Relaxed structures: Y2InGaO6

In Y2InGaO6, every Y atom was replaced by Al, Lu or Bi. Each began in the structure of Y2InGaO6, and the atoms and the lattice relaxed within its symmetry.

Bi2InGaO6 (P-6m2), held on the lattice of Y2InGaO6, relaxed in PBEsol (VASP):
{"group": "P-6m2", "cell": {"a": 3.59, "c": 11.806}, "sites": [["Bi", "2i", "2/3", "1/3", 0.2391], ["Ga", "1a", 0, 0, 0], ["In", "1d", "1/3", "2/3", 0.5], ["O", "1e", "2/3", "1/3", 0], ["O", "1f", "2/3", "1/3", 0.5], ["O", "2g", 0, 0, 0.1531], ["O", "2h", "1/3", "2/3", 0.3265]]}
